Relaxed structures from a DFT study of Ta on Si's site in GeSi (F-43m)

They can include metastable forms and reference structures, such as a clean host or a free molecule. Learned potentials proposed many of the starting structures, and made any amorphous part.

A periodic cell (Ge27Si26Ta, charge +1), relaxed in r2SCAN:
54
Lattice="-8.3202 0 8.3202 0 8.3202 8.3202 -8.3202 8.3202 0" pbc="T T T"
Ge -2.72 2.721 0.025
Ge -8.116 8.296 0.201
Ge -2.873 5.591 2.731
Si -6.992 6.972 4.026
Si -4.202 4.166 4.117
Si -9.72 9.704 4.123
Ge -5.588 5.59 5.448
Ge -2.823 2.766 5.497
Ge -8.343 8.302 5.496
Ge -8.29 2.722 5.597
Ge -11.072 5.517 5.568
Ge -0.095 5.587 5.576
Ge -2.709 8.306 5.612
Ge -5.521 11.082 5.6
Si -6.91 4.195 6.915
Si -9.707 6.946 6.931
Si -4.21 6.929 6.885
Si -12.517 9.702 6.92
Si -6.959 9.669 6.907
Si -9.734 12.411 6.908
Ge -2.749 5.584 8.228
Ge -5.621 2.714 8.325
Ge -8.334 5.534 8.303
Ge -11.141 8.301 8.296
Ge -5.555 8.308 8.311
Ge -8.334 11.054 8.306
Ge -5.56 13.793 8.274
Si -12.614 6.974 9.644
Si -9.726 4.198 9.726
Si -6.952 6.918 9.686
Si -9.731 9.668 9.681
Si -4.158 9.684 9.701
Si -6.952 12.446 9.688
Si -12.397 12.505 9.692
Si -9.697 15.217 9.688
Ge -14.341 8.397 10.617
Ta -14.029 10.946 10.934
Ge -8.316 2.725 11.024
Ge -5.53 5.592 11.113
Ge -8.328 8.306 11.085
Ge -11.039 11.077 11.122
Ge -5.567 11.057 11.072
Ge -8.365 13.794 11.08
Ge -11.092 16.6 11.067
Si -9.756 6.93 12.429
Si -12.503 9.573 12.454
Si -6.937 9.682 12.48
Si -9.682 12.44 12.537
Si -12.445 15.243 12.514
Si -15.273 12.512 12.565
Ge -13.892 16.597 13.868
Si -12.423 12.44 15.277
Si -15.272 15.216 15.264
Si -9.574 9.631 15.383

A periodic cell (Ge27Si26Ta, charge +1, atomic moments summing to 1.2 μB), relaxed in r2SCAN:
54
Lattice="-8.3202 0 8.3202 0 8.3202 8.3202 -8.3202 8.3202 0" pbc="T T T"
Ge -2.727 2.728 0.018
Si -6.976 6.961 4.04
Si -4.2 4.169 4.12
Si -9.723 9.692 4.134
Ge -2.817 2.788 5.503
Ge -5.581 5.597 5.471
Ge -8.346 8.301 5.508
Ge -8.301 2.728 5.591
Ge -0.092 5.624 5.592
Ge -5.552 11.067 5.578
Si -6.912 4.173 6.918
Si -9.713 6.907 6.924
Si -4.19 6.948 6.879
Si -12.503 9.692 6.918
Si -6.968 9.662 6.914
Si -9.733 12.437 6.91
Ge -2.736 5.62 8.233
Ge -8.329 5.534 8.309
Ge -11.129 8.299 8.293
Ge -5.553 8.31 8.312
Ge -13.965 11.007 8.337
Ge -8.341 11.07 8.298
Ge -5.551 13.8 8.278
Ge -16.392 8.36 8.565
Si -12.386 12.497 9.637
Si -9.719 4.175 9.726
Si -6.948 6.913 9.69
Si -12.597 6.963 9.664
Si -9.722 9.659 9.671
Si -4.158 9.678 9.703
Si -6.953 12.438 9.687
Si -9.674 15.241 9.695
Ge -14.382 8.424 10.577
Ge -16.622 11.016 11.002
Ta -13.976 10.998 10.988
Ge -11.168 5.597 11.061
Ge -8.326 8.307 11.088
Ge -11.058 11.059 11.088
Ge -5.564 11.065 11.076
Ge -8.363 13.8 11.086
Ge -13.856 13.887 11.109
Ge -11.096 16.601 11.075
Si -12.559 9.485 12.393
Si -9.761 6.95 12.451
Si -6.936 9.677 12.482
Si -9.703 12.412 12.52
Si -12.453 15.229 12.506
Si -15.327 12.508 12.577
Ge -11.037 8.364 13.926
Ge -11.084 13.825 13.874
Ge -13.884 16.6 13.865
Si -12.438 12.414 15.257
Si -15.264 15.239 15.287
Si -9.566 9.621 15.394

A periodic cell (Ge27Si26Ta, charge -1), relaxed in r2SCAN:
54
Lattice="-8.3202 0 8.3202 0 8.3202 8.3202 -8.3202 8.3202 0" pbc="T T T"
Ge -2.724 2.716 0.009
Si -6.963 6.975 4.046
Si -4.195 4.172 4.125
Si -9.704 9.711 4.134
Ge -2.81 2.775 5.51
Ge -5.589 5.577 5.479
Ge -8.343 8.28 5.512
Ge -0.091 5.645 5.588
Ge -5.581 11.056 5.59
Si -6.911 4.157 6.925
Si -9.716 6.908 6.92
Si -4.195 6.963 6.867
Si -12.504 9.709 6.936
Si -6.975 9.673 6.911
Si -9.739 12.46 6.911
Ge -2.749 5.636 8.245
Ge -8.332 5.514 8.306
Ge -11.123 8.279 8.294
Ge -5.564 8.306 8.309
Ge -8.342 11.074 8.29
Ge -5.536 13.8 8.282
Ge -13.986 10.986 8.373
Ge -16.364 8.393 8.59
Si -12.353 12.482 9.645
Si -9.714 4.162 9.73
Si -6.95 6.907 9.693
Si -12.587 6.978 9.678
Si -9.717 9.668 9.658
Si -4.158 9.68 9.702
Si -6.95 12.454 9.687
Si -9.659 15.261 9.695
Ge -14.357 8.397 10.599
Ge -16.583 11.006 10.986
Ta -13.987 11.039 10.982
Ge -11.16 5.577 11.055
Ge -8.332 8.304 11.08
Ge -11.037 11.037 11.063
Ge -5.564 11.06 11.075
Ge -8.359 13.801 11.096
Ge -13.869 13.865 11.109
Ge -11.089 16.602 11.084
Si -12.602 9.526 12.33
Si -9.779 6.967 12.45
Si -6.936 9.678 12.482
Si -9.702 12.403 12.506
Si -12.46 15.219 12.497
Si -15.327 12.504 12.617
Ge -11.087 8.399 13.883
Ge -8.31 11.036 13.913
Ge -11.085 13.801 13.869
Ge -13.874 16.599 13.87
Si -12.449 12.405 15.254
Si -15.26 15.256 15.303
Si -9.582 9.595 15.378

A periodic cell (Ge27Si26Ta, charge -1, atomic moments summing to 1.1 μB), relaxed in r2SCAN:
54
Lattice="-8.3202 0 8.3202 0 8.3202 8.3202 -8.3202 8.3202 0" pbc="T T T"
Ge -2.728 2.73 0.015
Ge -8.303 10.983 2.681
Si -4.192 4.179 4.126
Si -6.971 6.968 4.051
Si -9.731 9.698 4.129
Ge -2.814 2.773 5.504
Ge -5.58 5.587 5.481
Ge -8.355 8.285 5.507
Ge -8.304 2.731 5.594
Ge -0.034 5.596 5.589
Ge -5.553 11.037 5.556
Si -6.901 4.177 6.93
Si -9.722 6.911 6.919
Si -4.173 6.942 6.89
Si -12.509 9.702 6.914
Si -6.972 9.671 6.903
Si -9.726 12.446 6.901
Ge -8.334 5.525 8.308
Ge -2.727 5.596 8.26
Ge -11.13 8.289 8.289
Ge -5.556 8.31 8.297
Ge -13.968 10.982 8.344
Ge -8.342 11.065 8.297
Ge -5.546 13.802 8.277
Ge -16.366 8.397 8.601
Si -9.71 4.172 9.739
Si -6.965 6.939 9.678
Si -12.58 6.964 9.67
Si -9.735 9.675 9.673
Si -4.162 9.687 9.7
Si -12.421 12.532 9.651
Si -6.954 12.454 9.686
Si -9.664 15.264 9.691
Ge -14.317 8.393 10.632
Ta -13.994 10.99 10.949
Ge -11.152 5.585 11.061
Ge -5.561 5.592 11.072
Ge -8.342 8.312 11.088
Ge -11.085 11.042 11.09
Ge -5.563 11.069 11.077
Ge -8.364 13.803 11.091
Ge -11.104 16.592 11.078
Si -12.549 9.509 12.412
Si -9.742 6.937 12.472
Si -6.938 9.688 12.481
Si -9.711 12.413 12.504
Si -15.332 12.506 12.524
Si -12.475 15.222 12.491
Ge -11.035 8.36 13.924
Ge -11.097 13.814 13.865
Ge -13.886 16.595 13.864
Si -12.458 12.412 15.247
Si -15.27 15.266 15.307
Si -9.565 9.621 15.397

A periodic cell (Ge27Si26Ta, charge -3, atomic moments summing to 1 μB), relaxed in r2SCAN:
54
Lattice="-8.3202 0 8.3202 0 8.3202 8.3202 -8.3202 8.3202 0" pbc="T T T"
Si -4.183 4.176 4.138
Si -6.945 6.97 4.065
Si -9.708 9.714 4.136
Ge -2.795 2.768 5.521
Ge -5.583 5.574 5.502
Ge -8.35 8.273 5.515
Ge -5.594 11.032 5.543
Si -6.893 4.143 6.939
Si -9.724 6.893 6.915
Si -4.168 6.96 6.885
Si -12.497 9.713 6.928
Si -6.983 9.688 6.901
Si -9.731 12.484 6.913
Ge -8.328 5.505 8.309
Ge -2.727 5.634 8.293
Ge -11.122 8.275 8.29
Ge -5.572 8.311 8.295
Ge -8.351 11.07 8.293
Ge -5.536 13.815 8.277
Ge -13.941 10.978 8.366
Ge -16.322 8.471 8.643
Si -12.397 12.494 9.588
Si -9.702 4.145 9.741
Si -6.947 6.911 9.692
Si -12.573 6.97 9.691
Si -9.739 9.687 9.664
Si -4.16 9.683 9.697
Si -6.957 12.467 9.685
Si -9.632 15.305 9.692
Ge -14.311 8.39 10.648
Ge -16.592 10.959 10.989
Ta -13.959 11.014 11
Ge -5.566 5.52 11.079
Ge -11.139 5.572 11.055
Ge -8.342 8.307 11.07
Ge -11.096 11.025 11.058
Ge -5.563 11.072 11.076
Ge -8.363 13.816 11.105
Ge -11.096 16.598 11.095
Si -12.612 9.501 12.362
Si -9.758 6.958 12.471
Si -6.942 9.683 12.481
Si -9.73 12.396 12.478
Si -15.385 12.496 12.545
Si -12.494 15.202 12.467
Ge -8.351 5.631 13.912
Ge -11.088 8.399 13.873
Ge -8.323 11.05 13.911
Ge -11.108 13.8 13.851
Ge -13.866 16.597 13.866
Si -12.484 12.398 15.227
Si -15.271 15.302 15.329
Si -9.58 9.589 15.381
Ge -11.054 11.05 16.634

A periodic cell (Ge27Si26Ta, charge -2, atomic moments summing to 0.5 μB), relaxed in r2SCAN:
54
Lattice="-8.3202 0 8.3202 0 8.3202 8.3202 -8.3202 8.3202 0" pbc="T T T"
Ge -2.728 2.719 0.01
Si -4.184 4.171 4.133
Si -6.955 6.97 4.058
Si -9.712 9.704 4.13
Ge -2.801 2.763 5.513
Ge -5.582 5.573 5.491
Ge -8.35 8.274 5.513
Ge -8.311 2.721 5.596
Ge -5.575 11.022 5.586
Si -6.9 4.156 6.936
Si -9.723 6.9 6.919
Si -4.173 6.946 6.883
Si -12.503 9.714 6.938
Si -6.975 9.665 6.913
Si -9.715 12.457 6.898
Ge -8.335 5.511 8.309
Ge -2.727 5.603 8.259
Ge -11.121 8.279 8.298
Ge -5.562 8.298 8.305
Ge -8.34 11.064 8.296
Ge -5.53 13.806 8.284
Ge -13.99 10.973 8.383
Ge -16.343 8.417 8.622
Si -9.704 4.15 9.743
Si -6.961 6.918 9.688
Si -12.571 6.967 9.689
Si -9.728 9.679 9.669
Si -4.16 9.676 9.704
Si -12.392 12.514 9.652
Si -6.949 12.459 9.687
Si -9.652 15.268 9.692
Ge -14.33 8.384 10.621
Ge -16.59 10.963 10.976
Ta -13.975 10.994 10.977
Ge -11.14 5.572 11.06
Ge -5.549 5.559 11.062
Ge -8.34 8.307 11.082
Ge -11.06 11.036 11.068
Ge -5.561 11.066 11.078
Ge -8.357 13.806 11.102
Ge -11.096 16.588 11.089
Si -12.579 9.541 12.377
Si -9.75 6.947 12.472
Si -6.936 9.68 12.485
Si -9.709 12.403 12.499
Si -12.483 15.21 12.486
Si -15.332 12.471 12.556
Ge -8.344 5.608 13.896
Ge -11.074 8.383 13.889
Ge -11.101 13.802 13.862
Ge -13.871 16.598 13.876
Si -12.462 12.399 15.248
Si -15.263 15.271 15.316
Si -9.578 9.593 15.386

A periodic cell (Ge27Si26Ta, charge -2, atomic moments summing to 1.6 μB), relaxed in r2SCAN:
54
Lattice="-8.3202 0 8.3202 0 8.3202 8.3202 -8.3202 8.3202 0" pbc="T T T"
Ge -2.73 2.733 0.001
Ge -8.303 10.975 2.698
Si -4.185 4.179 4.133
Si -6.962 6.964 4.059
Si -9.727 9.706 4.136
Ge -2.803 2.774 5.516
Ge -5.58 5.583 5.492
Ge -8.357 8.28 5.511
Ge -5.562 11.027 5.514
Ge -8.315 2.734 5.589
Ge -0.028 5.617 5.604
Si -6.896 4.159 6.932
Si -9.721 6.895 6.918
Si -4.165 6.944 6.896
Si -12.501 9.706 6.914
Si -6.975 9.683 6.896
Si -9.729 12.47 6.914
Ge -8.327 5.511 8.312
Ge -2.715 5.622 8.294
Ge -11.126 8.28 8.284
Ge -5.562 8.313 8.295
Ge -13.93 10.986 8.336
Ge -8.346 11.065 8.296
Ge -5.545 13.807 8.271
Ge -16.335 8.449 8.625
Si -12.433 12.517 9.585
Si -9.707 4.157 9.74
Si -6.954 6.927 9.685
Si -12.577 6.964 9.677
Si -9.746 9.684 9.67
Si -4.159 9.687 9.697
Si -6.955 12.459 9.685
Si -9.637 15.297 9.69
Ge -14.302 8.402 10.655
Ta -13.974 11.014 10.985
Ge -11.145 5.582 11.059
Ge -5.566 5.555 11.079
Ge -8.343 8.312 11.078
Ge -11.129 11.027 11.085
Ge -5.561 11.071 11.077
Ge -8.37 13.806 11.094
Ge -11.101 16.596 11.085
Si -12.574 9.443 12.394
Si -9.742 6.944 12.475
Si -6.94 9.687 12.481
Si -9.731 12.399 12.485
Si -15.384 12.512 12.52
Si -12.484 15.211 12.477
Ge -11.042 8.37 13.917
Ge -11.104 13.806 13.857
Ge -13.875 16.596 13.862
Si -12.477 12.399 15.228
Si -15.272 15.293 15.322
Si -9.561 9.612 15.397

A periodic cell (Ge27Si26Ta, atomic moments summing to 0.6 μB), relaxed in r2SCAN:
54
Lattice="-8.3202 0 8.3202 0 8.3202 8.3202 -8.3202 8.3202 0" pbc="T T T"
Ge -2.725 2.72 0.019
Ge -2.854 5.585 2.732
Si -6.979 6.976 4.037
Si -4.202 4.174 4.118
Si -9.722 9.698 4.138
Ge -2.82 2.779 5.501
Ge -5.588 5.586 5.465
Ge -8.342 8.29 5.51
Ge -8.301 2.719 5.593
Ge -0.093 5.622 5.589
Ge -5.548 11.062 5.579
Si -6.91 4.174 6.921
Si -9.707 6.923 6.931
Si -4.194 6.947 6.872
Si -12.504 9.697 6.919
Si -6.965 9.671 6.912
Si -9.736 12.435 6.909
Ge -2.738 5.619 8.233
Ge -8.328 5.522 8.31
Ge -11.127 8.291 8.296
Ge -5.553 8.305 8.307
Ge -13.961 10.993 8.341
Ge -8.34 11.066 8.3
Ge -5.549 13.792 8.278
Ge -16.388 8.36 8.567
Si -9.717 4.176 9.729
Si -6.949 6.917 9.69
Si -12.599 6.978 9.659
Si -9.723 9.666 9.675
Si -4.159 9.681 9.702
Si -6.951 12.447 9.688
Si -12.38 12.505 9.654
Si -9.67 15.244 9.695
Ge -14.364 8.407 10.592
Ge -16.619 11.003 11.008
Ta -14.004 11.028 10.961
Ge -5.531 5.581 11.114
Ge -8.331 8.301 11.089
Ge -11.058 11.051 11.093
Ge -5.565 11.056 11.074
Ge -8.363 13.793 11.088
Ge -11.092 16.599 11.074
Si -9.77 6.949 12.447
Si -12.577 9.503 12.376
Si -6.936 9.678 12.482
Si -9.7 12.416 12.52
Si -12.445 15.233 12.512
Si -15.311 12.517 12.582
Ge -11.051 8.367 13.914
Ge -11.075 13.819 13.883
Ge -13.884 16.595 13.867
Si -12.437 12.419 15.259
Si -15.264 15.24 15.29
Si -9.571 9.617 15.388

A periodic cell (Ge64Si63Ta, charge -1), relaxed in r2SCAN:
128
Lattice="-11.0936 0 11.0936 0 11.0936 11.0936 -11.0936 11.0936 0" pbc="T T T"
Ge -5.542 5.544 0.004
Ge -5.547 2.775 2.778
Ge -13.84 11.09 2.772
Si -6.95 6.96 4.148
Si -9.712 9.777 4.071
Si -12.448 12.514 4.137
Si -4.168 4.178 4.161
Ge -2.773 2.78 5.534
Ge -5.562 5.57 5.535
Ge -8.349 8.371 5.494
Ge -11.102 11.085 5.524
Ge -8.32 2.773 5.554
Ge -11.093 5.538 5.556
Ge -0.079 5.646 5.589
Ge -16.634 11.093 5.563
Ge -8.345 13.871 5.619
Si -6.938 4.179 6.929
Si -4.174 6.949 6.928
Si -9.707 6.96 6.909
Si -12.482 9.715 6.927
Si -6.954 9.727 6.91
Si -15.254 12.499 6.939
Si -9.736 12.468 6.931
Si -12.497 15.255 6.941
Ge -5.569 2.78 8.325
Ge -13.857 5.533 8.335
Ge -8.339 5.552 8.313
Ge -2.782 5.569 8.327
Ge -11.098 8.323 8.317
Ge -5.551 8.357 8.304
Ge -13.874 11.095 8.315
Ge -8.327 11.099 8.322
Ge -11.098 13.868 8.318
Ge -5.525 13.865 8.342
Ge -8.321 16.628 8.315
Ge -11.093 2.749 8.372
Ge -19.423 11.089 8.354
Si -9.683 4.144 9.738
Si -12.474 6.935 9.716
Si -6.965 6.976 9.674
Si -15.263 9.715 9.706
Si -9.719 9.715 9.71
Si -4.157 9.722 9.713
Si -18.056 12.513 9.746
Si -12.49 12.494 9.698
Si -6.936 12.486 9.712
Si -15.262 15.253 9.702
Si -9.718 15.258 9.708
Si -12.479 18.041 9.713
Ge -5.524 5.635 11.038
Ge -13.824 2.75 11.104
Ge -11.094 5.533 11.098
Ge -13.873 8.325 11.092
Ge -8.329 8.334 11.107
Ge -2.753 8.352 11.105
Ge -16.666 11.083 11.087
Ge -11.102 11.107 11.091
Ge -5.543 11.104 11.105
Ge -13.873 13.865 11.09
Ge -8.326 13.871 11.096
Ge -11.097 16.647 11.103
Ge -19.539 13.763 11.183
Ge -21.926 11.186 11.355
Si -17.907 15.279 12.436
Si -12.458 4.149 12.512
Si -9.713 6.923 12.484
Si -15.282 6.966 12.484
Si -12.481 9.715 12.476
Si -6.933 9.716 12.491
Si -18.119 9.781 12.482
Si -15.258 12.465 12.452
Si -9.712 12.488 12.485
Si -4.145 12.487 12.494
Si -12.488 15.252 12.481
Si -6.936 15.257 12.484
Si -9.711 18.047 12.48
Si -15.238 18.054 12.491
Si -12.428 20.833 12.457
Ge -19.868 11.2 13.42
Ge -16.698 8.374 13.845
Ge -22.1 13.783 13.762
Ta -19.518 13.829 13.778
Ge -13.884 5.557 13.855
Ge -11.089 8.334 13.868
Ge -13.87 11.099 13.864
Ge -8.322 11.102 13.877
Ge -16.565 13.857 13.853
Ge -11.099 13.867 13.874
Ge -13.878 16.631 13.872
Ge -8.328 16.647 13.862
Ge -19.404 16.664 13.9
Ge -16.629 19.429 13.878
Ge -11.119 19.408 13.88
Si -12.528 6.982 15.231
Si -15.288 9.737 15.242
Si -18.101 12.38 15.168
Si -9.705 9.714 15.266
Si -12.486 12.482 15.263
Si -6.928 12.483 15.266
Si -15.245 15.245 15.275
Si -9.703 15.255 15.256
Si -18.003 18.035 15.279
Si -12.485 18.011 15.258
Si -15.235 20.814 15.266
Si -20.86 15.301 15.394
Ge -13.897 8.365 16.646
Ge -16.649 11.138 16.648
Ge -13.865 19.399 16.648
Ge -11.09 11.103 16.656
Ge -13.855 13.869 16.667
Ge -16.633 16.625 16.657
Ge -19.409 19.422 16.656
Si -12.483 9.721 18.045
Si -18.01 15.241 18.044
Si -15.246 18.016 18.041
Si -15.226 12.479 18.06
Si -9.701 12.487 18.051
Si -12.457 15.24 18.057
Si -20.793 18.05 18.05
Si -18.027 20.812 18.051
Ge -22.178 19.44 19.437
Ge -16.64 19.4 19.418
Ge -13.813 11.121 19.478
Si -15.23 15.242 20.829
Si -18.031 18.012 20.8
Si -12.36 12.405 20.931
Si -20.831 20.829 20.856
Ge -19.405 19.411 22.169

A periodic cell (Ge64Si63Ta, charge -2, atomic moments summing to 0.5 μB), relaxed in r2SCAN:
128
Lattice="-11.0936 0 11.0936 0 11.0936 11.0936 -11.0936 11.0936 0" pbc="T T T"
Ge -5.529 5.532 0.009
Ge -5.532 2.766 2.782
Ge -8.32 5.548 2.775
Ge -13.833 11.078 2.779
Si -9.699 9.77 4.078
Si -12.443 12.508 4.137
Si -4.155 4.172 4.167
Si -6.939 6.954 4.155
Ge -5.55 5.562 5.544
Ge -8.341 8.365 5.502
Ge -11.097 11.078 5.524
Ge -13.855 13.861 5.536
Ge -8.312 2.766 5.565
Ge -11.086 5.534 5.565
Ge -0.025 5.603 5.584
Ge -16.625 11.086 5.561
Ge -8.333 13.841 5.613
Si -6.927 4.173 6.939
Si -4.16 6.945 6.935
Si -9.694 6.956 6.917
Si -12.477 9.712 6.928
Si -6.941 9.717 6.919
Si -15.248 12.495 6.938
Si -9.731 12.462 6.928
Si -12.482 15.249 6.937
Ge -13.852 5.526 8.336
Ge -8.33 5.551 8.321
Ge -16.631 8.301 8.33
Ge -11.094 8.318 8.32
Ge -5.539 8.348 8.317
Ge -13.87 11.089 8.318
Ge -8.325 11.093 8.319
Ge -16.653 13.859 8.331
Ge -11.094 13.854 8.32
Ge -5.526 13.862 8.336
Ge -13.86 16.649 8.325
Ge -8.31 16.625 8.322
Ge -11.081 2.747 8.383
Ge -19.407 11.077 8.358
Si -9.664 4.143 9.747
Si -12.469 6.927 9.721
Si -6.941 6.958 9.691
Si -15.258 9.713 9.713
Si -9.708 9.709 9.71
Si -4.137 9.717 9.717
Si -18.049 12.509 9.749
Si -12.483 12.485 9.704
Si -6.928 12.476 9.71
Si -15.245 15.245 9.699
Si -9.708 15.246 9.709
Si -12.472 18.039 9.717
Ge -13.807 2.746 11.108
Ge -11.089 5.525 11.101
Ge -5.507 5.598 11.056
Ge -13.868 8.318 11.097
Ge -8.322 8.324 11.104
Ge -16.66 11.081 11.095
Ge -11.093 11.097 11.094
Ge -5.533 11.095 11.107
Ge -13.866 13.855 11.095
Ge -8.314 13.863 11.099
Ge -11.085 16.642 11.102
Ge -13.837 19.437 11.121
Ge -19.536 13.746 11.184
Ge -21.9 11.19 11.379
Si -17.942 15.29 12.436
Si -12.443 4.141 12.525
Si -9.714 6.926 12.478
Si -15.269 6.954 12.495
Si -12.478 9.712 12.481
Si -6.925 9.706 12.491
Si -18.105 9.768 12.489
Si -15.261 12.469 12.46
Si -9.702 12.479 12.487
Si -4.13 12.478 12.494
Si -12.477 15.247 12.48
Si -6.925 15.249 12.492
Si -15.231 18.041 12.494
Si -9.702 18.042 12.486
Si -12.414 20.832 12.461
Ge -19.836 11.189 13.441
Ge -16.683 8.363 13.847
Ge -22.1 13.75 13.753
Ta -19.501 13.785 13.778
Ge -13.865 5.55 13.86
Ge -8.315 5.58 13.867
Ge -11.087 8.327 13.869
Ge -13.869 11.097 13.864
Ge -8.311 11.094 13.879
Ge -16.577 13.848 13.857
Ge -11.088 13.863 13.875
Ge -13.865 16.625 13.878
Ge -16.63 19.409 13.883
Ge -11.109 19.403 13.888
Si -12.497 6.958 15.249
Si -15.267 9.719 15.246
Si -18.075 12.389 15.207
Si -9.697 9.706 15.267
Si -12.477 12.477 15.263
Si -6.92 12.48 15.269
Si -15.244 15.239 15.267
Si -9.696 15.249 15.264
Si -20.857 15.272 15.34
Si -18.012 18.015 15.273
Si -12.475 18.006 15.263
Si -15.235 20.802 15.261
Ge -13.872 8.348 16.649
Ge -16.631 11.119 16.65
Ge -11.08 11.097 16.658
Ge -13.85 13.864 16.664
Ge -16.629 16.619 16.654
Ge -19.397 19.412 16.656
Ge -13.862 19.394 16.65
Si -18.017 15.237 18.036
Si -15.243 18.008 18.04
Si -18.017 20.804 18.049
Si -12.47 9.716 18.052
Si -15.219 12.473 18.061
Si -9.693 12.478 18.061
Si -12.45 15.23 18.06
Si -20.786 18.045 18.054
Ge -22.162 19.437 19.447
Ge -13.799 11.123 19.482
Si -15.222 15.228 20.83
Si -18.018 18.003 20.807
Si -12.341 12.395 20.942
Si -20.819 20.828 20.868
Ge -19.391 19.402 22.174

A periodic cell (Ge64Si63Ta, atomic moments summing to 0.5 μB), relaxed in r2SCAN:
128
Lattice="-11.0936 0 11.0936 0 11.0936 11.0936 -11.0936 11.0936 0" pbc="T T T"
Ge -5.535 5.533 0.008
Ge -5.542 2.768 2.778
Ge -2.793 5.557 2.764
Si -6.949 6.95 4.147
Si -9.728 9.765 4.056
Si -12.455 12.494 4.138
Si -4.17 4.176 4.159
Ge -2.778 2.774 5.526
Ge -5.559 5.566 5.537
Ge -8.347 8.368 5.482
Ge -11.094 11.084 5.525
Ge -8.317 2.768 5.553
Ge -11.087 5.532 5.558
Ge -0.078 5.627 5.593
Ge -13.858 8.305 5.555
Ge -16.633 11.088 5.555
Ge -8.31 13.883 5.614
Si -6.937 4.175 6.926
Si -4.168 6.939 6.928
Si -9.709 6.966 6.907
Si -12.479 9.714 6.93
Si -6.954 9.711 6.912
Si -15.255 12.489 6.934
Si -9.718 12.464 6.929
Si -12.497 15.234 6.937
Ge -5.57 2.774 8.318
Ge -13.849 5.529 8.338
Ge -8.332 5.557 8.303
Ge -2.777 5.555 8.32
Ge -16.633 8.304 8.329
Ge -11.095 8.326 8.319
Ge -5.543 8.347 8.304
Ge -13.873 11.095 8.315
Ge -8.316 11.092 8.324
Ge -11.093 13.861 8.318
Ge -5.515 13.859 8.348
Ge -8.32 16.622 8.322
Ge -11.09 19.422 8.335
Ge -11.077 2.742 8.374
Si -9.677 4.154 9.735
Si -12.472 6.937 9.716
Si -6.96 6.968 9.674
Si -15.258 9.714 9.709
Si -9.712 9.714 9.711
Si -4.149 9.71 9.711
Si -18.052 12.492 9.733
Si -12.486 12.482 9.701
Si -6.925 12.477 9.713
Si -15.255 15.235 9.694
Si -9.709 15.243 9.71
Si -12.479 18.024 9.709
Ge -5.508 5.623 11.023
Ge -13.813 2.742 11.113
Ge -11.089 5.539 11.098
Ge -13.868 8.326 11.093
Ge -8.318 8.334 11.102
Ge -16.662 11.084 11.093
Ge -11.095 11.102 11.095
Ge -5.534 11.093 11.102
Ge -13.87 13.861 11.095
Ge -8.315 13.861 11.096
Ge -11.094 16.634 11.095
Ge -13.853 19.423 11.099
Ge -19.513 13.77 11.16
Ge -21.937 11.122 11.34
Si -17.929 15.307 12.449
Si -12.454 4.157 12.512
Si -9.71 6.932 12.479
Si -15.281 6.967 12.479
Si -12.478 9.713 12.477
Si -6.923 9.71 12.49
Si -18.132 9.765 12.458
Si -15.256 12.463 12.468
Si -9.702 12.48 12.486
Si -4.143 12.48 12.492
Si -12.479 15.243 12.48
Si -6.931 15.248 12.486
Si -15.237 18.037 12.494
Si -9.709 18.026 12.479
Si -12.442 20.802 12.458
Ge -19.875 11.196 13.405
Ge -16.708 8.368 13.842
Ge -22.121 13.78 13.776
Ta -19.53 13.79 13.758
Ge -11.085 8.333 13.871
Ge -13.864 11.092 13.873
Ge -8.313 11.094 13.875
Ge -16.573 13.877 13.878
Ge -11.091 13.861 13.873
Ge -13.867 16.622 13.868
Ge -8.324 16.636 13.863
Ge -19.385 16.696 13.901
Ge -16.622 19.422 13.877
Ge -11.123 19.384 13.872
Ge -13.843 22.171 13.857
Si -12.516 6.969 15.228
Si -15.279 9.712 15.234
Si -18.071 12.392 15.206
Si -9.698 9.71 15.265
Si -12.475 12.477 15.263
Si -6.925 12.479 15.263
Si -9.701 15.248 15.257
Si -15.226 15.251 15.29
Si -17.985 18.041 15.295
Si -12.484 17.999 15.264
Si -15.231 20.807 15.265
Si -20.833 15.318 15.36
Ge -13.887 8.348 16.646
Ge -16.623 11.103 16.661
Ge -11.087 11.093 16.654
Ge -13.841 13.859 16.673
Ge -16.614 16.631 16.667
Ge -19.405 19.421 16.659
Si -12.478 9.71 18.04
Si -9.697 12.479 18.045
Si -20.788 18.037 18.046
Si -15.231 18.021 18.049
Si -18.016 20.806 18.049
Si -15.214 12.475 18.068
Si -12.447 15.236 18.065
Si -17.989 15.253 18.057
Ge -19.424 22.168 19.437
Ge -13.797 11.105 19.485
Si -15.216 15.237 20.835
Si -18.016 17.999 20.798
Si -20.823 20.798 20.838
Si -12.341 12.404 20.941
Ge -19.408 19.383 22.158
